Relaxed structures: Ti4RuAu

A uniaxial stress strained Ti4RuAu along [001]. Positive strain is tensile. The atoms and the rest of the lattice relaxed, so that the only stress is the imposed one.

Ti4RuAu (P4/mmm), relaxed in LDA (GPAW):
{"group": "P4/mmm", "cell": {"a": 2.999, "c": 10.165}, "sites": [["Au", "1d", 0.5, 0.5, 0.5], ["Ru", "1a", 0, 0, 0], ["Ti", "2g", 0, 0, 0.3208], ["Ti", "2h", 0.5, 0.5, 0.1485]]}

Ti4RuAu (P4/mmm), relaxed in SCAN (VASP):
{"group": "P4/mmm", "cell": {"a": 3.04, "c": 10.346}, "sites": [["Au", "1d", 0.5, 0.5, 0.5], ["Ru", "1a", 0, 0, 0], ["Ti", "2g", 0, 0, 0.3233], ["Ti", "2h", 0.5, 0.5, 0.1471]]}

Ti4RuAu (P4/mmm), relaxed in MS-PBEl (VASP):
{"group": "P4/mmm", "cell": {"a": 3.042, "c": 10.473}, "sites": [["Au", "1d", 0.5, 0.5, 0.5], ["Ru", "1a", 0, 0, 0], ["Ti", "2g", 0, 0, 0.322], ["Ti", "2h", 0.5, 0.5, 0.1474]]}

Ti4RuAu (P4/mmm), +1.2% uniaxial strain along [001], relaxed in r2SCAN (VASP):
{"group": "P4/mmm", "cell": {"a": 3.031, "c": 10.571}, "sites": [["Au", "1d", 0.5, 0.5, 0.5], ["Ru", "1a", 0, 0, 0], ["Ti", "2g", 0, 0, 0.3203], ["Ti", "2h", 0.5, 0.5, 0.1464]]}

Ti4RuAu (P4/mmm), +1.2% uniaxial strain along [001], relaxed in PBEsol (VASP):
{"group": "P4/mmm", "cell": {"a": 3.007, "c": 10.418}, "sites": [["Au", "1d", 0.5, 0.5, 0.5], ["Ru", "1a", 0, 0, 0], ["Ti", "2g", 0, 0, 0.3204], ["Ti", "2h", 0.5, 0.5, 0.1473]]}

Ti4RuAu (P4/mmm), +1.2% uniaxial strain along [001], relaxed in MS-PBEl (VASP):
{"group": "P4/mmm", "cell": {"a": 3.031, "c": 10.592}, "sites": [["Au", "1d", 0.5, 0.5, 0.5], ["Ru", "1a", 0, 0, 0], ["Ti", "2g", 0, 0, 0.323], ["Ti", "2h", 0.5, 0.5, 0.147]]}

Ti4RuAu (P4/mmm), +2.4% uniaxial strain along [001], relaxed in r2SCAN (VASP):
{"group": "P4/mmm", "cell": {"a": 3.02, "c": 10.696}, "sites": [["Au", "1d", 0.5, 0.5, 0.5], ["Ru", "1a", 0, 0, 0], ["Ti", "2g", 0, 0, 0.3197], ["Ti", "2h", 0.5, 0.5, 0.1458]]}

Ti4RuAu (P4/mmm), +2.4% uniaxial strain along [001], relaxed in PBEsol (VASP):
{"group": "P4/mmm", "cell": {"a": 2.996, "c": 10.541}, "sites": [["Au", "1d", 0.5, 0.5, 0.5], ["Ru", "1a", 0, 0, 0], ["Ti", "2g", 0, 0, 0.3198], ["Ti", "2h", 0.5, 0.5, 0.1466]]}

Ti4RuAu (P4/mmm), +2.4% uniaxial strain along [001], relaxed in MS-PBEl (VASP):
{"group": "P4/mmm", "cell": {"a": 3.019, "c": 10.718}, "sites": [["Au", "1d", 0.5, 0.5, 0.5], ["Ru", "1a", 0, 0, 0], ["Ti", "2g", 0, 0, 0.3229], ["Ti", "2h", 0.5, 0.5, 0.1465]]}

Ti4RuAu (P4/mmm), +3.6% uniaxial strain along [001], relaxed in r2SCAN (VASP):
{"group": "P4/mmm", "cell": {"a": 3.009, "c": 10.821}, "sites": [["Au", "1d", 0.5, 0.5, 0.5], ["Ru", "1a", 0, 0, 0], ["Ti", "2g", 0, 0, 0.3192], ["Ti", "2h", 0.5, 0.5, 0.1452]]}

Ti4RuAu (P4/mmm), +3.6% uniaxial strain along [001], relaxed in PBEsol (VASP):
{"group": "P4/mmm", "cell": {"a": 2.985, "c": 10.665}, "sites": [["Au", "1d", 0.5, 0.5, 0.5], ["Ru", "1a", 0, 0, 0], ["Ti", "2g", 0, 0, 0.3193], ["Ti", "2h", 0.5, 0.5, 0.146]]}

Ti4RuAu (P4/mmm), +3.6% uniaxial strain along [001], relaxed in LDA (GPAW):
{"group": "P4/mmm", "cell": {"a": 2.964, "c": 10.531}, "sites": [["Au", "1d", 0.5, 0.5, 0.5], ["Ru", "1a", 0, 0, 0], ["Ti", "2g", 0, 0, 0.3191], ["Ti", "2h", 0.5, 0.5, 0.1464]]}

Ti4RuAu (P4/mmm), +3.6% uniaxial strain along [001], relaxed in SCAN (VASP):
{"group": "P4/mmm", "cell": {"a": 2.999, "c": 10.72}, "sites": [["Au", "1d", 0.5, 0.5, 0.5], ["Ru", "1a", 0, 0, 0], ["Ti", "2g", 0, 0, 0.3231], ["Ti", "2h", 0.5, 0.5, 0.1474]]}

Ti4RuAu (P4/mmm), +3.6% uniaxial strain along [001], relaxed in MS-PBEl (VASP):
{"group": "P4/mmm", "cell": {"a": 3.007, "c": 10.843}, "sites": [["Au", "1d", 0.5, 0.5, 0.5], ["Ru", "1a", 0, 0, 0], ["Ti", "2g", 0, 0, 0.322], ["Ti", "2h", 0.5, 0.5, 0.1457]]}

Ti4RuAu (P4/mmm), +3.6% uniaxial strain along [001], other dimensions held, relaxed in r2SCAN (VASP):
{"group": "P4/mmm", "cell": {"a": 3.042, "c": 10.821}, "sites": [["Au", "1d", 0.5, 0.5, 0.5], ["Ru", "1a", 0, 0, 0], ["Ti", "2g", 0, 0, 0.3192], ["Ti", "2h", 0.5, 0.5, 0.1448]]}

Ti4RuAu (P4/mmm), +3.6% uniaxial strain along [001], other dimensions held, relaxed in PBEsol (VASP):
{"group": "P4/mmm", "cell": {"a": 3.019, "c": 10.665}, "sites": [["Au", "1d", 0.5, 0.5, 0.5], ["Ru", "1a", 0, 0, 0], ["Ti", "2g", 0, 0, 0.3194], ["Ti", "2h", 0.5, 0.5, 0.1456]]}

Ti4RuAu (P4/mmm), +3.6% uniaxial strain along [001], other dimensions held, relaxed in MS-PBEl (VASP):
{"group": "P4/mmm", "cell": {"a": 3.043, "c": 10.843}, "sites": [["Au", "1d", 0.5, 0.5, 0.5], ["Ru", "1a", 0, 0, 0], ["Ti", "2g", 0, 0, 0.3224], ["Ti", "2h", 0.5, 0.5, 0.1453]]}
